Relaxed structures: GeSiO4

Biaxial strain was applied to GeSiO4 in the (001) plane. Positive strain is tensile. The atoms and the rest of the lattice relaxed, so that the only stress is the imposed one.

GeSiO4 (I-4), -1% biaxial strain in the (001) plane, relaxed in PBEsol (GPAW) (doubtful):
{"group": "I-4", "cell": {"a": 4.924, "c": 7.509}, "sites": [["Ge", "2c", 0, 0.5, 0.25], ["O", "8g", 0.1429, 0.2389, 0.1201], ["Si", "2a", 0, 0, 0]]}

GeSiO4 (I-4), -2% biaxial strain in the (001) plane, relaxed in PBEsol (GPAW) (doubtful):
{"group": "I-4", "cell": {"a": 4.874, "c": 7.563}, "sites": [["Ge", "2c", 0, 0.5, 0.25], ["O", "8g", 0.147, 0.2389, 0.1199], ["Si", "2a", 0, 0, 0]]}

GeSiO4 (I-4), -3% biaxial strain in the (001) plane, relaxed in PBEsol (GPAW) (doubtful):
{"group": "I-4", "cell": {"a": 4.824, "c": 7.617}, "sites": [["Ge", "2c", 0, 0.5, 0.25], ["O", "8g", 0.151, 0.239, 0.1198], ["Si", "2a", 0, 0, 0]]}

GeSiO4 (I-4), -3% biaxial strain in the (001) plane, other dimensions held, relaxed in PBEsol (GPAW):
{"group": "I-4", "cell": {"a": 4.824, "c": 7.457}, "sites": [["Ge", "2c", 0, 0.5, 0.25], ["O", "8g", 0.1557, 0.2382, 0.1202], ["Si", "2a", 0, 0, 0]]}
